Relaxed structures: Nb2Si3C5

One point defect at a time was put into Nb2Si3C5: C vacancy (site 1 of 5); C vacancy (site 2 of 5). The perfect cell has 40 atoms. Its lattice was held, and the atoms relaxed.

Nb2Si3C5 (P3m1), relaxed in r2SCAN:
{"group": "P3m1", "cell": {"a": 3.174, "c": 13.641}, "sites": [["C", "1a", 0, 0, 0.6405], ["C", "1b", "1/3", "2/3", 0.051], ["C", "1b", "1/3", "2/3", 0.459], ["C", "1c", "2/3", "1/3", 0.2343], ["C", "1c", "2/3", "1/3", 0.8689], ["Nb", "1a", 0, 0, 0.8003], ["Nb", "1c", "2/3", "1/3", 0.3938], ["Si", "1b", "1/3", "2/3", 0.1923], ["Si", "1b", "1/3", "2/3", 0.6018], ["Si", "1c", "2/3", "1/3", 0.0081]]}

Nb2Si3C5 (P3m1), relaxed in PBEsol:
{"group": "P3m1", "cell": {"a": 3.161, "c": 13.607}, "sites": [["C", "1a", 0, 0, 0.3591], ["C", "1b", "1/3", "2/3", 0.5412], ["C", "1b", "1/3", "2/3", 0.9489], ["C", "1c", "2/3", "1/3", 0.1314], ["C", "1c", "2/3", "1/3", 0.7653], ["Nb", "1a", 0, 0, 0.2004], ["Nb", "1c", "2/3", "1/3", 0.6067], ["Si", "1b", "1/3", "2/3", 0.3983], ["Si", "1b", "1/3", "2/3", 0.8071], ["Si", "1c", "2/3", "1/3", 0.9916]]}

Nb2Si3C5 (P3m1), relaxed in r2SCAN+rVV10:
{"group": "P3m1", "cell": {"a": 3.169, "c": 13.626}, "sites": [["C", "1a", 0, 0, 0.3595], ["C", "1b", "1/3", "2/3", 0.5409], ["C", "1b", "1/3", "2/3", 0.949], ["C", "1c", "2/3", "1/3", 0.1311], ["C", "1c", "2/3", "1/3", 0.7657], ["Nb", "1a", 0, 0, 0.1998], ["Nb", "1c", "2/3", "1/3", 0.6063], ["Si", "1b", "1/3", "2/3", 0.3982], ["Si", "1b", "1/3", "2/3", 0.8077], ["Si", "1c", "2/3", "1/3", 0.9919]]}

A neutral C vacancy (site 1 of 5) in Nb2Si3C5 (P3m1), 40-atom cell, relaxed in r2SCAN:
{"group": "P3m1", "cell": {"a": 6.348, "c": 13.641}, "sites": [["C", "1a", 0, 0, 0.526], ["C", "1b", "1/3", "2/3", 0.361], ["C", "1c", "2/3", "1/3", 0.1302], ["C", "1c", "2/3", "1/3", 0.7681], ["C", "3d", 0.0019, 0.5009, 0.5439], ["C", "3d", 0.1649, 0.3297, 0.1332], ["C", "3d", 0.1702, 0.3404, 0.7688], ["C", "3d", 0.3379, 0.1689, 0.3585], ["C", "3d", 0.5008, 0.0016, 0.9502], ["Nb", "1b", "1/3", "2/3", 0.2022], ["Nb", "1c", "2/3", "1/3", 0.6089], ["Nb", "3d", 0.1583, 0.3167, 0.6054], ["Nb", "3d", 0.3378, 0.1689, 0.2002], ["Si", "1a", 0, 0, 0.3921], ["Si", "1a", 0, 0, 0.7649], ["Si", "1c", "2/3", "1/3", 0.9931], ["Si", "3d", 0.0005, 0.5003, 0.8095], ["Si", "3d", 0.0006, 0.5003, 0.4003], ["Si", "3d", 0.1739, 0.3479, 0.9981]]}

A neutral C vacancy (site 1 of 5) in Nb2Si3C5 (P3m1), 40-atom cell, relaxed in PBEsol:
{"group": "P3m1", "cell": {"a": 6.322, "c": 13.607}, "sites": [["C", "1a", 0, 0, 0.5272], ["C", "1b", "1/3", "2/3", 0.3601], ["C", "1c", "2/3", "1/3", 0.1311], ["C", "1c", "2/3", "1/3", 0.7671], ["C", "3d", 0.0023, 0.5011, 0.5442], ["C", "3d", 0.1648, 0.3296, 0.133], ["C", "3d", 0.1702, 0.3404, 0.7686], ["C", "3d", 0.3379, 0.169, 0.3586], ["C", "3d", 0.501, 0.002, 0.9499], ["Nb", "1b", "1/3", "2/3", 0.2016], ["Nb", "1c", "2/3", "1/3", 0.6086], ["Nb", "3d", 0.1591, 0.3182, 0.6062], ["Nb", "3d", 0.3365, 0.1682, 0.2011], ["Si", "1a", 0, 0, 0.3921], ["Si", "1a", 0, 0, 0.7661], ["Si", "1c", "2/3", "1/3", 0.9933], ["Si", "3d", 0.0009, 0.5005, 0.4004], ["Si", "3d", 0.173, 0.346, 0.9972], ["Si", "3d", 0.5001, 0.0001, 0.809]]}

A neutral C vacancy (site 1 of 5) in Nb2Si3C5 (P3m1), 40-atom cell, relaxed in r2SCAN+rVV10:
{"group": "P3m1", "cell": {"a": 6.339, "c": 13.626}, "sites": [["C", "1a", 0, 0, 0.526], ["C", "1b", "1/3", "2/3", 0.3609], ["C", "1c", "2/3", "1/3", 0.1304], ["C", "1c", "2/3", "1/3", 0.7679], ["C", "3d", 0.0022, 0.5011, 0.5438], ["C", "3d", 0.1649, 0.3298, 0.133], ["C", "3d", 0.1702, 0.3405, 0.769], ["C", "3d", 0.338, 0.169, 0.3586], ["C", "3d", 0.5009, 0.0017, 0.9502], ["Nb", "1b", "1/3", "2/3", 0.202], ["Nb", "1c", "2/3", "1/3", 0.6088], ["Nb", "3d", 0.1584, 0.3167, 0.6057], ["Nb", "3d", 0.3373, 0.1687, 0.2003], ["Si", "1a", 0, 0, 0.3919], ["Si", "1a", 0, 0, 0.7652], ["Si", "1c", "2/3", "1/3", 0.9932], ["Si", "3d", 0.0004, 0.5002, 0.8095], ["Si", "3d", 0.0006, 0.5003, 0.4004], ["Si", "3d", 0.1734, 0.3469, 0.9978]]}

A neutral C vacancy (site 2 of 5) in Nb2Si3C5 (P3m1), 40-atom cell, relaxed in r2SCAN:
{"group": "P3m1", "cell": {"a": 6.348, "c": 13.641}, "sites": [["C", "1b", "1/3", "2/3", 0.135], ["C", "1b", "1/3", "2/3", 0.7631], ["C", "1c", "2/3", "1/3", 0.5423], ["C", "1c", "2/3", "1/3", 0.9516], ["C", "3d", 0.1642, 0.3283, 0.5335], ["C", "3d", 0.1668, 0.3337, 0.9505], ["C", "3d", 0.3239, 0.1619, 0.1349], ["C", "3d", 0.3333, 0.1667, 0.7651], ["C", "3d", 0.5019, 0.0039, 0.3601], ["Nb", "1a", 0, 0, 0.2172], ["Nb", "1b", "1/3", "2/3", 0.599], ["Nb", "3d", 0.3293, 0.1647, 0.6046], ["Nb", "3d", 0.5014, 0.0029, 0.2024], ["Si", "1b", "1/3", "2/3", 0.9939], ["Si", "1c", "2/3", "1/3", 0.4011], ["Si", "1c", "2/3", "1/3", 0.8087], ["Si", "3d", 0.167, 0.3341, 0.8074], ["Si", "3d", 0.1672, 0.3343, 0.3897], ["Si", "3d", 0.3318, 0.1659, 0.9948]]}

A neutral C vacancy (site 2 of 5) in Nb2Si3C5 (P3m1), 40-atom cell, relaxed in PBEsol:
{"group": "P3m1", "cell": {"a": 6.322, "c": 13.607}, "sites": [["C", "1b", "1/3", "2/3", 0.1353], ["C", "1b", "1/3", "2/3", 0.7625], ["C", "1c", "2/3", "1/3", 0.5426], ["C", "1c", "2/3", "1/3", 0.9515], ["C", "3d", 0.1643, 0.3286, 0.5341], ["C", "3d", 0.1668, 0.3337, 0.9502], ["C", "3d", 0.3211, 0.1606, 0.1349], ["C", "3d", 0.3335, 0.1667, 0.7647], ["C", "3d", 0.5016, 0.0032, 0.3592], ["Nb", "1a", 0, 0, 0.2184], ["Nb", "1b", "1/3", "2/3", 0.5999], ["Nb", "3d", 0.3295, 0.1648, 0.6052], ["Nb", "3d", 0.502, 0.004, 0.2024], ["Si", "1b", "1/3", "2/3", 0.9936], ["Si", "1c", "2/3", "1/3", 0.4008], ["Si", "1c", "2/3", "1/3", 0.8082], ["Si", "3d", 0.1661, 0.3322, 0.3908], ["Si", "3d", 0.1671, 0.3342, 0.8068], ["Si", "3d", 0.3317, 0.1658, 0.9944]]}

A neutral C vacancy (site 2 of 5) in Nb2Si3C5 (P3m1), 40-atom cell, relaxed in r2SCAN+rVV10:
{"group": "P3m1", "cell": {"a": 6.339, "c": 13.626}, "sites": [["C", "1b", "1/3", "2/3", 0.1349], ["C", "1b", "1/3", "2/3", 0.7629], ["C", "1c", "2/3", "1/3", 0.5423], ["C", "1c", "2/3", "1/3", 0.9516], ["C", "3d", 0.164, 0.3281, 0.5333], ["C", "3d", 0.1668, 0.3336, 0.9505], ["C", "3d", 0.3238, 0.1619, 0.135], ["C", "3d", 0.3333, 0.1667, 0.7651], ["C", "3d", 0.502, 0.0039, 0.3601], ["Nb", "1a", 0, 0, 0.2181], ["Nb", "1b", "1/3", "2/3", 0.5988], ["Nb", "3d", 0.3293, 0.1647, 0.6048], ["Nb", "3d", 0.5014, 0.0027, 0.2025], ["Si", "1b", "1/3", "2/3", 0.9939], ["Si", "1c", "2/3", "1/3", 0.4012], ["Si", "1c", "2/3", "1/3", 0.8087], ["Si", "3d", 0.1667, 0.3334, 0.3894], ["Si", "3d", 0.1671, 0.3341, 0.8074], ["Si", "3d", 0.3319, 0.1659, 0.9949]]}
